Relaxed structures: Sn3Si6C

Hydrostatic pressure was applied to Sn3Si6C. The atoms and the lattice relaxed at each pressure.

Sn3Si6C (Imm2), relaxed in OFR2 (VASP):
{"group": "Imm2", "cell": {"a": 3.895, "b": 3.912, "c": 28.285}, "sites": [["C", "2a", 0, 0, 0.8948], ["Si", "2a", 0, 0, 0.496], ["Si", "2a", 0, 0, 0.7033], ["Si", "2b", 0, 0.5, 0.1563], ["Si", "2b", 0, 0.5, 0.3646], ["Si", "2b", 0, 0.5, 0.5414], ["Si", "2b", 0, 0.5, 0.7499], ["Sn", "2a", 0, 0, 0.0994], ["Sn", "2a", 0, 0, 0.3069], ["Sn", "2b", 0, 0.5, 0.9374]]}

Sn3Si6C (Imm2), relaxed in HSE03 (our DFT code):
{"group": "Imm2", "cell": {"a": 3.891, "b": 3.94, "c": 28.314}, "sites": [["C", "2a", 0, 0, 0.8953], ["Si", "2a", 0, 0, 0.4959], ["Si", "2a", 0, 0, 0.7035], ["Si", "2b", 0, 0.5, 0.1562], ["Si", "2b", 0, 0.5, 0.3641], ["Si", "2b", 0, 0.5, 0.5411], ["Si", "2b", 0, 0.5, 0.75], ["Sn", "2a", 0, 0, 0.0995], ["Sn", "2a", 0, 0, 0.3073], ["Sn", "2b", 0, 0.5, 0.937]]}

Sn3Si6C (Imm2), relaxed in vdW-DF2 (SIESTA):
{"group": "Imm2", "cell": {"a": 4.059, "b": 4.072, "c": 29.469}, "sites": [["C", "2b", 0, 0.5, 0.8948], ["Si", "2a", 0, 0, 0.1567], ["Si", "2a", 0, 0, 0.3629], ["Si", "2a", 0, 0, 0.5421], ["Si", "2a", 0, 0, 0.7488], ["Si", "2b", 0, 0.5, 0.4973], ["Si", "2b", 0, 0.5, 0.7028], ["Sn", "2a", 0, 0, 0.939], ["Sn", "2b", 0, 0.5, 0.1], ["Sn", "2b", 0, 0.5, 0.3056]]}

Sn3Si6C (Imm2), at 1 GPa, relaxed in r2SCAN (our DFT code):
{"group": "Imm2", "cell": {"a": 3.891, "b": 3.915, "c": 28.256}, "sites": [["C", "2b", 0, 0.5, 0.895], ["Si", "2a", 0, 0, 0.1563], ["Si", "2a", 0, 0, 0.3647], ["Si", "2a", 0, 0, 0.5411], ["Si", "2a", 0, 0, 0.7499], ["Si", "2b", 0, 0.5, 0.4959], ["Si", "2b", 0, 0.5, 0.7033], ["Sn", "2a", 0, 0, 0.9372], ["Sn", "2b", 0, 0.5, 0.0994], ["Sn", "2b", 0, 0.5, 0.3071]]}

Sn3Si6C (Imm2), at 1 GPa, relaxed in PBEsol (our DFT code):
{"group": "Imm2", "cell": {"a": 3.872, "b": 3.898, "c": 28.181}, "sites": [["C", "2a", 0, 0, 0.8945], ["Si", "2a", 0, 0, 0.4955], ["Si", "2a", 0, 0, 0.7035], ["Si", "2b", 0, 0.5, 0.1564], ["Si", "2b", 0, 0.5, 0.3656], ["Si", "2b", 0, 0.5, 0.5408], ["Si", "2b", 0, 0.5, 0.7502], ["Sn", "2a", 0, 0, 0.0993], ["Sn", "2a", 0, 0, 0.3076], ["Sn", "2b", 0, 0.5, 0.9366]]}

Sn3Si6C (Imm2), at 1 GPa, relaxed in HSE06 (our DFT code):
{"group": "Imm2", "cell": {"a": 3.866, "b": 3.931, "c": 28.149}, "sites": [["C", "2b", 0, 0.5, 0.8954], ["Si", "2a", 0, 0, 0.1561], ["Si", "2a", 0, 0, 0.3638], ["Si", "2a", 0, 0, 0.5411], ["Si", "2a", 0, 0, 0.7499], ["Si", "2b", 0, 0.5, 0.496], ["Si", "2b", 0, 0.5, 0.7036], ["Sn", "2a", 0, 0, 0.9371], ["Sn", "2b", 0, 0.5, 0.0995], ["Sn", "2b", 0, 0.5, 0.3075]]}

Sn3Si6C (Imm2), at 1 GPa, relaxed in HSE03 (our DFT code):
{"group": "Imm2", "cell": {"a": 3.874, "b": 3.926, "c": 28.207}, "sites": [["C", "2a", 0, 0, 0.8952], ["Si", "2a", 0, 0, 0.4959], ["Si", "2a", 0, 0, 0.7036], ["Si", "2b", 0, 0.5, 0.1562], ["Si", "2b", 0, 0.5, 0.3642], ["Si", "2b", 0, 0.5, 0.541], ["Si", "2b", 0, 0.5, 0.75], ["Sn", "2a", 0, 0, 0.0995], ["Sn", "2a", 0, 0, 0.3074], ["Sn", "2b", 0, 0.5, 0.9369]]}

Sn3Si6C (Imm2), at 1 GPa, relaxed in vdW-DF2 (SIESTA):
{"group": "Imm2", "cell": {"a": 4.035, "b": 4.05, "c": 29.309}, "sites": [["C", "2b", 0, 0.5, 0.8947], ["Si", "2a", 0, 0, 0.1567], ["Si", "2a", 0, 0, 0.3631], ["Si", "2a", 0, 0, 0.542], ["Si", "2a", 0, 0, 0.7489], ["Si", "2b", 0, 0.5, 0.4972], ["Si", "2b", 0, 0.5, 0.7029], ["Sn", "2a", 0, 0, 0.9389], ["Sn", "2b", 0, 0.5, 0.0999], ["Sn", "2b", 0, 0.5, 0.3057]]}

Sn3Si6C (Imm2), at 2 GPa, relaxed in r2SCAN (our DFT code):
{"group": "Imm2", "cell": {"a": 3.875, "b": 3.901, "c": 28.155}, "sites": [["C", "2a", 0, 0, 0.8949], ["Si", "2a", 0, 0, 0.4959], ["Si", "2a", 0, 0, 0.7034], ["Si", "2b", 0, 0.5, 0.1563], ["Si", "2b", 0, 0.5, 0.3648], ["Si", "2b", 0, 0.5, 0.5411], ["Si", "2b", 0, 0.5, 0.7499], ["Sn", "2a", 0, 0, 0.0994], ["Sn", "2a", 0, 0, 0.3072], ["Sn", "2b", 0, 0.5, 0.9371]]}

Sn3Si6C (Imm2), at 2 GPa, relaxed in PBEsol (our DFT code):
{"group": "Imm2", "cell": {"a": 3.856, "b": 3.883, "c": 28.083}, "sites": [["C", "2b", 0, 0.5, 0.8944], ["Si", "2a", 0, 0, 0.1565], ["Si", "2a", 0, 0, 0.3657], ["Si", "2a", 0, 0, 0.5408], ["Si", "2a", 0, 0, 0.7502], ["Si", "2b", 0, 0.5, 0.4955], ["Si", "2b", 0, 0.5, 0.7036], ["Sn", "2a", 0, 0, 0.9365], ["Sn", "2b", 0, 0.5, 0.0993], ["Sn", "2b", 0, 0.5, 0.3076]]}

Sn3Si6C (Imm2), at 2 GPa, relaxed in HSE06 (our DFT code):
{"group": "Imm2", "cell": {"a": 3.85, "b": 3.918, "c": 28.053}, "sites": [["C", "2a", 0, 0, 0.8954], ["Si", "2a", 0, 0, 0.496], ["Si", "2a", 0, 0, 0.7036], ["Si", "2b", 0, 0.5, 0.1561], ["Si", "2b", 0, 0.5, 0.3639], ["Si", "2b", 0, 0.5, 0.541], ["Si", "2b", 0, 0.5, 0.7499], ["Sn", "2a", 0, 0, 0.0995], ["Sn", "2a", 0, 0, 0.3075], ["Sn", "2b", 0, 0.5, 0.937]]}

Sn3Si6C (Imm2), at 2 GPa, relaxed in HSE03 (our DFT code):
{"group": "Imm2", "cell": {"a": 3.858, "b": 3.912, "c": 28.108}, "sites": [["C", "2b", 0, 0.5, 0.8952], ["Si", "2a", 0, 0, 0.1563], ["Si", "2a", 0, 0, 0.3644], ["Si", "2a", 0, 0, 0.5409], ["Si", "2a", 0, 0, 0.75], ["Si", "2b", 0, 0.5, 0.4959], ["Si", "2b", 0, 0.5, 0.7036], ["Sn", "2a", 0, 0, 0.9368], ["Sn", "2b", 0, 0.5, 0.0995], ["Sn", "2b", 0, 0.5, 0.3075]]}

Sn3Si6C (Imm2), at 2 GPa, relaxed in vdW-DF2 (SIESTA):
{"group": "Imm2", "cell": {"a": 4.012, "b": 4.029, "c": 29.148}, "sites": [["C", "2b", 0, 0.5, 0.8946], ["Si", "2a", 0, 0, 0.1567], ["Si", "2a", 0, 0, 0.3632], ["Si", "2a", 0, 0, 0.5419], ["Si", "2a", 0, 0, 0.7489], ["Si", "2b", 0, 0.5, 0.4972], ["Si", "2b", 0, 0.5, 0.7029], ["Sn", "2a", 0, 0, 0.9388], ["Sn", "2b", 0, 0.5, 0.1], ["Sn", "2b", 0, 0.5, 0.3058]]}

Sn3Si6C (Imm2), at 4 GPa, relaxed in r2SCAN (our DFT code):
{"group": "Imm2", "cell": {"a": 3.845, "b": 3.874, "c": 27.969}, "sites": [["C", "2b", 0, 0.5, 0.8948], ["Si", "2a", 0, 0, 0.1564], ["Si", "2a", 0, 0, 0.365], ["Si", "2a", 0, 0, 0.5409], ["Si", "2a", 0, 0, 0.75], ["Si", "2b", 0, 0.5, 0.4958], ["Si", "2b", 0, 0.5, 0.7034], ["Sn", "2a", 0, 0, 0.9369], ["Sn", "2b", 0, 0.5, 0.0993], ["Sn", "2b", 0, 0.5, 0.3073]]}

Sn3Si6C (Imm2), at 4 GPa, relaxed in PBEsol (our DFT code):
{"group": "Imm2", "cell": {"a": 3.826, "b": 3.855, "c": 27.904}, "sites": [["C", "2b", 0, 0.5, 0.8943], ["Si", "2a", 0, 0, 0.1565], ["Si", "2a", 0, 0, 0.366], ["Si", "2a", 0, 0, 0.5407], ["Si", "2a", 0, 0, 0.7502], ["Si", "2b", 0, 0.5, 0.4955], ["Si", "2b", 0, 0.5, 0.7036], ["Sn", "2a", 0, 0, 0.9363], ["Sn", "2b", 0, 0.5, 0.0993], ["Sn", "2b", 0, 0.5, 0.3077]]}

Sn3Si6C (Imm2), at 4 GPa, relaxed in OFR2 (VASP):
{"group": "Imm2", "cell": {"a": 3.833, "b": 3.856, "c": 27.883}, "sites": [["C", "2b", 0, 0.5, 0.8946], ["Si", "2a", 0, 0, 0.1564], ["Si", "2a", 0, 0, 0.365], ["Si", "2a", 0, 0, 0.5411], ["Si", "2a", 0, 0, 0.75], ["Si", "2b", 0, 0.5, 0.4958], ["Si", "2b", 0, 0.5, 0.7034], ["Sn", "2a", 0, 0, 0.937], ["Sn", "2b", 0, 0.5, 0.0993], ["Sn", "2b", 0, 0.5, 0.3073]]}

Sn3Si6C (Imm2), at 4 GPa, relaxed in HSE06 (our DFT code):
{"group": "Imm2", "cell": {"a": 3.819, "b": 3.893, "c": 27.876}, "sites": [["C", "2a", 0, 0, 0.8953], ["Si", "2a", 0, 0, 0.496], ["Si", "2a", 0, 0, 0.7037], ["Si", "2b", 0, 0.5, 0.1562], ["Si", "2b", 0, 0.5, 0.3641], ["Si", "2b", 0, 0.5, 0.5409], ["Si", "2b", 0, 0.5, 0.7499], ["Sn", "2a", 0, 0, 0.0995], ["Sn", "2a", 0, 0, 0.3077], ["Sn", "2b", 0, 0.5, 0.9368]]}

Sn3Si6C (Imm2), at 4 GPa, relaxed in HSE03 (our DFT code):
{"group": "Imm2", "cell": {"a": 3.827, "b": 3.887, "c": 27.926}, "sites": [["C", "2a", 0, 0, 0.8951], ["Si", "2a", 0, 0, 0.4958], ["Si", "2a", 0, 0, 0.7037], ["Si", "2b", 0, 0.5, 0.1563], ["Si", "2b", 0, 0.5, 0.3646], ["Si", "2b", 0, 0.5, 0.5408], ["Si", "2b", 0, 0.5, 0.75], ["Sn", "2a", 0, 0, 0.0995], ["Sn", "2a", 0, 0, 0.3077], ["Sn", "2b", 0, 0.5, 0.9366]]}

Sn3Si6C (Imm2), at 4 GPa, relaxed in vdW-DF2 (SIESTA):
{"group": "Imm2", "cell": {"a": 3.971, "b": 3.992, "c": 28.886}, "sites": [["C", "2a", 0, 0, 0.8944], ["Si", "2a", 0, 0, 0.4971], ["Si", "2a", 0, 0, 0.703], ["Si", "2b", 0, 0.5, 0.1568], ["Si", "2b", 0, 0.5, 0.3634], ["Si", "2b", 0, 0.5, 0.5418], ["Si", "2b", 0, 0.5, 0.749], ["Sn", "2a", 0, 0, 0.0999], ["Sn", "2a", 0, 0, 0.306], ["Sn", "2b", 0, 0.5, 0.9386]]}
